Relaxed structures: B3As2Sb

A uniaxial stress strained B3As2Sb along [010]. Positive strain is tensile. Indices refer to the conventional cell of the ordered crystal (Imm2). On the cubic axes of the simpler crystal in which As and Sb aren't told apart, [010] is of the type <110>. The atoms and the rest of the lattice relaxed, so that the only stress is the imposed one.

B3As2Sb (Imm2), relaxed in TM (VASP):
{"group": "Imm2", "cell": {"a": 3.469, "b": 10.417, "c": 4.918}, "sites": [["As", "4d", 0, 0.3313, 0.9986], ["B", "2b", 0, 0.5, 0.781], ["B", "4d", 0, 0.1769, 0.7353], ["Sb", "2a", 0, 0, 0.0012]]}

B3As2Sb (Imm2), -1.5% uniaxial strain along [010], relaxed in PBEsol (Quantum ESPRESSO):
{"group": "Imm2", "cell": {"a": 3.484, "b": 10.295, "c": 4.954}, "sites": [["As", "4d", 0, 0.3312, 0.0007], ["B", "2b", 0, 0.5, 0.2219], ["B", "4d", 0, 0.1763, 0.2645], ["Sb", "2a", 0, 0, 0.9976]]}

B3As2Sb (Imm2), -1.5% uniaxial strain along [010], relaxed in LDA (VASP):
{"group": "Imm2", "cell": {"a": 3.464, "b": 10.236, "c": 4.927}, "sites": [["As", "4d", 0, 0.3312, 0.9993], ["B", "2b", 0, 0.5, 0.7796], ["B", "4d", 0, 0.1767, 0.7348], ["Sb", "2a", 0, 0, 0.0023]]}

B3As2Sb (Imm2), -1.5% uniaxial strain along [010], relaxed in r2SCAN (VASP):
{"group": "Imm2", "cell": {"a": 3.494, "b": 10.326, "c": 4.968}, "sites": [["As", "4d", 0, 0.3312, 0.0011], ["B", "2b", 0, 0.5, 0.2208], ["B", "4d", 0, 0.1767, 0.2649], ["Sb", "2a", 0, 0, 0.9973]]}

B3As2Sb (Imm2), -1.5% uniaxial strain along [010], relaxed in TM (VASP):
{"group": "Imm2", "cell": {"a": 3.47, "b": 10.261, "c": 4.94}, "sites": [["As", "4d", 0, 0.3311, 0.0006], ["B", "2b", 0, 0.5, 0.2199], ["B", "4d", 0, 0.1769, 0.2655], ["Sb", "2a", 0, 0, 0.9978]]}

B3As2Sb (Imm2), +1.5% uniaxial strain along [010], relaxed in PBEsol (Quantum ESPRESSO):
{"group": "Imm2", "cell": {"a": 3.482, "b": 10.608, "c": 4.912}, "sites": [["As", "4d", 0, 0.3315, 0.9979], ["B", "2b", 0, 0.5, 0.7796], ["B", "4d", 0, 0.1763, 0.737], ["Sb", "2a", 0, 0, 0.0006]]}

B3As2Sb (Imm2), +1.5% uniaxial strain along [010], relaxed in LDA (VASP):
{"group": "Imm2", "cell": {"a": 3.461, "b": 10.548, "c": 4.885}, "sites": [["As", "4d", 0, 0.3314, 0.0021], ["B", "2b", 0, 0.5, 0.2189], ["B", "4d", 0, 0.1767, 0.2636], ["Sb", "2a", 0, 0, 0.9996]]}

B3As2Sb (Imm2), +1.5% uniaxial strain along [010], relaxed in r2SCAN (VASP):
{"group": "Imm2", "cell": {"a": 3.493, "b": 10.64, "c": 4.93}, "sites": [["As", "4d", 0, 0.3314, 0.9977], ["B", "2b", 0, 0.5, 0.7805], ["B", "4d", 0, 0.1767, 0.7365], ["Sb", "2a", 0, 0, 0.0011]]}

B3As2Sb (Imm2), +1.5% uniaxial strain along [010], relaxed in TM (VASP):
{"group": "Imm2", "cell": {"a": 3.468, "b": 10.574, "c": 4.895}, "sites": [["As", "4d", 0, 0.3314, 0.0021], ["B", "2b", 0, 0.5, 0.2182], ["B", "4d", 0, 0.1769, 0.2639], ["Sb", "2a", 0, 0, 0.9998]]}

B3As2Sb (Imm2), +3% uniaxial strain along [010], relaxed in PBEsol (Quantum ESPRESSO):
{"group": "Imm2", "cell": {"a": 3.481, "b": 10.765, "c": 4.891}, "sites": [["As", "4d", 0, 0.3315, 0.9973], ["B", "2b", 0, 0.5, 0.7803], ["B", "4d", 0, 0.1763, 0.7377], ["Sb", "2a", 0, 0, 0.9997]]}

B3As2Sb (Imm2), +3% uniaxial strain along [010], relaxed in LDA (VASP):
{"group": "Imm2", "cell": {"a": 3.461, "b": 10.703, "c": 4.863}, "sites": [["As", "4d", 0, 0.3315, 0.9972], ["B", "2b", 0, 0.5, 0.7819], ["B", "4d", 0, 0.1767, 0.7371], ["Sb", "2a", 0, 0, 0.9996]]}

B3As2Sb (Imm2), +3% uniaxial strain along [010], relaxed in r2SCAN (VASP):
{"group": "Imm2", "cell": {"a": 3.492, "b": 10.797, "c": 4.911}, "sites": [["As", "4d", 0, 0.3315, 0.9972], ["B", "2b", 0, 0.5, 0.7811], ["B", "4d", 0, 0.1767, 0.7371], ["Sb", "2a", 0, 0, 0.0003]]}

B3As2Sb (Imm2), +3% uniaxial strain along [010], relaxed in TM (VASP):
{"group": "Imm2", "cell": {"a": 3.468, "b": 10.73, "c": 4.872}, "sites": [["As", "4d", 0, 0.3315, 0.9971], ["B", "2b", 0, 0.5, 0.7826], ["B", "4d", 0, 0.1769, 0.7369], ["Sb", "2a", 0, 0, 0.9993]]}

B3As2Sb (Imm2), +3% uniaxial strain along [010], other dimensions held, relaxed in PBEsol (Quantum ESPRESSO):
{"group": "Imm2", "cell": {"a": 3.483, "b": 10.765, "c": 4.933}, "sites": [["As", "4d", 0, 0.3315, 0.9973], ["B", "2b", 0, 0.5, 0.7801], ["B", "4d", 0, 0.1763, 0.7377], ["Sb", "2a", 0, 0, 0]]}

B3As2Sb (Imm2), +3% uniaxial strain along [010], other dimensions held, relaxed in LDA (VASP):
{"group": "Imm2", "cell": {"a": 3.463, "b": 10.703, "c": 4.906}, "sites": [["As", "4d", 0, 0.3315, 0.9972], ["B", "2b", 0, 0.5, 0.7816], ["B", "4d", 0, 0.1767, 0.7371], ["Sb", "2a", 0, 0, 0.9998]]}

B3As2Sb (Imm2), +3% uniaxial strain along [010], other dimensions held, relaxed in r2SCAN (VASP):
{"group": "Imm2", "cell": {"a": 3.494, "b": 10.797, "c": 4.949}, "sites": [["As", "4d", 0, 0.3315, 0.9972], ["B", "2b", 0, 0.5, 0.7809], ["B", "4d", 0, 0.1767, 0.7371], ["Sb", "2a", 0, 0, 0.0005]]}

B3As2Sb (Imm2), +3% uniaxial strain along [010], other dimensions held, relaxed in TM (VASP):
{"group": "Imm2", "cell": {"a": 3.469, "b": 10.73, "c": 4.918}, "sites": [["As", "4d", 0, 0.3315, 0.9972], ["B", "2b", 0, 0.5, 0.7823], ["B", "4d", 0, 0.1769, 0.7369], ["Sb", "2a", 0, 0, 0.9996]]}
